Relaxed structures: MoSeTe

Sheets with different numbers of (0001) layers were taken from layered MoSeTe, stacked as in the bulk. Indices refer to the conventional cell of the ordered crystal (R3m). Each sheet stands free in vacuum, and its atoms and in-plane lattice relaxed.

A sheet of MoSeTe (R3m), 3 layers, relaxed in PBE+D3(BJ) (GPAW):
9
Lattice="3.3876 0 0 -1.6938 2.9337 0 0 0 29.6342" pbc="T T F"
Te 1.694 0.978 6.468
Mo 0 1.956 8.333
Se 1.694 0.978 9.957
Te 0 1.956 13.077
Mo 0 0 14.938
Se 0 1.956 16.562
Te 0 0 19.683
Mo 1.694 0.978 21.548
Se 0 0 23.171
